Sr8RuMn3O16 (I4/mmm)

The starting structure is that of Sr8RuRh3O16 (I-4), with Rh replaced by Mn.

Method
VASP relaxed the atoms and the lattice in PBE+U, with PBE PAW potentials (O, Mn_pv, Sr_sv, Ru_pv), a 520 eV cutoff, Gaussian smearing of 0.05 eV, U = 3.9 eV on Mn d and 4×4×4 k-points along the computed cell's own vectors. r2SCAN was run once at that geometry, with no U, from the same starting spins. The spins are collinear and spin–orbit coupling is left out, so no moment has an orbital part. An atom's moment is the part within a sphere round it, so the atoms' moments needn't add up to the cell's. In a test, such moments on V to Ni lay typically 0.2 to 0.4 μB from measured ordered moments. In a test, a search of spin orders like the one below ended with antiparallel spins for three in four known antiferromagnets, and with parallel ones for seven in eight ferromagnets.

Computing times, on virtual CPUs of a shared server
Method | k-points | Work | Runs | Total CPU time
PBE+U (VASP) | 4×4×4 | 1 cell of 28 atoms, relaxed | 7 | 7.8 h
r2SCAN (VASP) | 4×4×4 | 1 cell of 28 atoms, fixed geometry | 1 | 2.6 h
A total includes any relaxation, mostly from another method's geometry, and further runs for band edges, spin states, other properties or references, whose cells and meshes can differ.

In a metal, r2SCAN tends to overstate moments. The PBE+U formation energy is against the pure elements, each relaxed by the same method but with no U on Mn. It includes the fitted corrections of Wang et al. (2021) that the Materials Project uses: −0.687 eV for each O and −1.668 eV for each Mn. In a test on known compounds, such values lay typically 0.05 eV per atom from measured enthalpies, and over 0.18 in one case of ten. It doesn't show whether the crystal is stable against other compounds.

Structure
The crystal is tetragonal (I4/mmm). Its 28-atom cell in extended XYZ format, in Å:
28
Lattice="0 -5.5467 0 -5.5467 0 0 2.7734 -2.7734 -12.5421" pbc="T T T"
O -2.773 -5.547 -4.275
O 0 -2.773 -4.317
O -2.773 -2.773 -1.981
O 0 -5.547 -1.981
O -2.773 -5.547 -8.267
O 0 -2.773 -8.225
O 0 -5.547 -10.561
O -2.773 -2.773 -10.561
O -4.16 -4.16 0
O -1.387 -4.16 0
O -4.146 -6.919 -6.271
O -1.401 -6.919 -6.271
O -1.387 -1.387 0
O -4.16 -1.387 0
O -1.401 -4.174 -6.271
O -4.146 -4.174 -6.271
Mn 0 -2.773 -6.271
Mn -2.773 -2.773 0
Mn 0 0 0
Sr -2.773 -5.547 -1.739
Sr 0 -2.773 -1.77
Sr -2.773 -2.773 -4.415
Sr 0 -5.547 -4.415
Sr -2.773 -5.547 -10.803
Sr 0 -2.773 -10.772
Sr 0 -5.547 -8.127
Sr -2.773 -2.773 -8.127
Ru -2.773 -5.547 -6.271

Spin moments in μB, in the same order of atoms:
PBE+U: 0.10 0.00 −0.05 −0.05 0.10 0.00 −0.05 −0.05 −0.06 −0.06 0.11 0.11 −0.06 −0.06 0.11 0.11 3.56 3.36 3.36 0.00 0.00 0.00 0.00 0.00 0.00 0.00 0.00 1.88
r2SCAN: 0.10 0.03 0.00 0.00 0.10 0.03 0.00 0.00 0.01 0.01 0.13 0.13 0.01 0.01 0.13 0.13 3.25 3.08 3.08 0.00 0.00 0.00 0.00 0.00 0.00 0.00 0.00 2.08

Results
Property | Method and value
Net spin moment of the 28-atom cell | PBE+U gives 12.92 μB, r2SCAN gives 12.89 μB
Formation energy | PBE+U gives −2.670 eV/atom
Volume | PBE+U gives 13.78 Å³ per atom

In PBE+U the state given has parallel spins, and no gap or one of under 0.1 eV. Its spins started with sizes of 5 μB on Mn and 2 μB on Ru. The crystal was first relaxed from a start with parallel spins, and two other patterns of signs were then tried at that geometry. The first state is the one given. The nearest other had antiparallel spins that cancel, and lay within 1 meV per atom of Mn or Ru of it, above or below. So small a difference leaves the true order open. The relaxation kept the symmetry of the atoms and their starting spins. Any distortions of under 0.02 Å were then averaged out. The crystal started in the space group I-4 and ended in I4/mmm.